Relaxed structures: LaZrNO2

In LaZrNO2, every Zr atom was replaced by Ti or Hf. Each began in the structure of LaZrNO2, and the atoms and the lattice relaxed within its symmetry.

LaZrNO2 (Pmma), unstable to distortion according to a learned potential, relaxed in r2SCAN (VASP):
{"group": "Pmma", "cell": {"a": 5.995, "b": 3.989, "c": 6.041}, "sites": [["La", "2e", 0.25, 0, 0.7826], ["N", "2d", 0, 0.5, 0.5], ["O", "2b", 0, 0.5, 0], ["O", "2e", 0.25, 0, 0.1819], ["Zr", "2f", 0.25, 0.5, 0.2665]]}

LaZrNO2 (Pmma), unstable to distortion according to a learned potential, relaxed in PBEsol (VASP):
{"group": "Pmma", "cell": {"a": 5.961, "b": 3.956, "c": 6.01}, "sites": [["La", "2e", 0.25, 0, 0.7809], ["N", "2d", 0, 0.5, 0.5], ["O", "2b", 0, 0.5, 0], ["O", "2e", 0.25, 0, 0.1788], ["Zr", "2f", 0.25, 0.5, 0.2651]]}

LaTiNO2 (Pmma), unstable to distortion according to a learned potential, relaxed in r2SCAN (VASP):
{"group": "Pmma", "cell": {"a": 5.621, "b": 3.854, "c": 5.682}, "sites": [["La", "2e", 0.25, 0, 0.7708], ["N", "2d", 0, 0.5, 0.5], ["O", "2b", 0, 0.5, 0], ["O", "2e", 0.25, 0, 0.2189], ["Ti", "2f", 0.25, 0.5, 0.2711]]}

LaHfNO2 (Pmma), unstable to distortion according to a learned potential, relaxed in r2SCAN (VASP):
{"group": "Pmma", "cell": {"a": 5.924, "b": 3.973, "c": 5.947}, "sites": [["Hf", "2f", 0.25, 0.5, 0.262], ["La", "2e", 0.25, 0, 0.7712], ["N", "2d", 0, 0.5, 0.5], ["O", "2b", 0, 0.5, 0], ["O", "2e", 0.25, 0, 0.1883]]}

LaHfNO2 (Pmma), unstable to distortion according to a learned potential, relaxed in PBEsol (VASP):
{"group": "Pmma", "cell": {"a": 5.902, "b": 3.946, "c": 5.929}, "sites": [["Hf", "2f", 0.25, 0.5, 0.2613], ["La", "2e", 0.25, 0, 0.7716], ["N", "2d", 0, 0.5, 0.5], ["O", "2b", 0, 0.5, 0], ["O", "2e", 0.25, 0, 0.1841]]}

LaTiNO2 (Pmma), held on the lattice of LaZrNO2, relaxed in r2SCAN (VASP):
{"group": "Pmma", "cell": {"a": 5.995, "b": 3.989, "c": 6.041}, "sites": [["La", "2e", 0.25, 0, 0.8138], ["N", "2d", 0, 0.5, 0.5], ["O", "2b", 0, 0.5, 0], ["O", "2e", 0.25, 0, 0.2187], ["Ti", "2f", 0.25, 0.5, 0.2966]]}

LaTiNO2 (Pmma), held on the lattice of LaZrNO2, relaxed in PBEsol (VASP):
{"group": "Pmma", "cell": {"a": 5.961, "b": 3.956, "c": 6.01}, "sites": [["La", "2e", 0.25, 0, 0.8137], ["N", "2d", 0, 0.5, 0.5], ["O", "2b", 0, 0.5, 0], ["O", "2e", 0.25, 0, 0.2175], ["Ti", "2f", 0.25, 0.5, 0.2958]]}
